Relaxed structures: HfO2

Films of HfO2 with (001) faces were cut to different thicknesses. Each has the bulk's composition, and bare surfaces. The in-plane lattice was held at the bulk's, and all atoms relaxed.

The (001) surface of HfO2 (P21/c), 10.4 Å film, relaxed in PBEsol (VASP):
24
Lattice="5.0775 0 0 0 5.1567 0 0 0 23.1928" pbc="T T F"
O 2.734 3.651 6.649
O 0.409 1.013 6.931
Hf 3.964 4.91 7.546
Hf 1.593 2.376 7.758
O 0.141 3.632 8.304
O 3.16 1.291 8.659
O 2.861 3.945 9.224
O 0.845 1.606 9.641
Hf 4.325 2.806 10.104
Hf 2.064 0.243 10.458
O 0.483 4.168 10.909
O 3.61 1.316 11.369
O 3.219 3.841 11.824
O 1.268 0.989 12.283
Hf 4.765 4.913 12.735
Hf 2.504 2.351 13.089
O 0.907 3.551 13.551
O 3.968 1.212 13.969
O 3.669 3.866 14.534
O 1.611 1.525 14.889
Hf 0.159 2.781 15.434
Hf 2.865 0.246 15.647
O 1.342 4.143 16.261
O 4.095 1.506 16.544
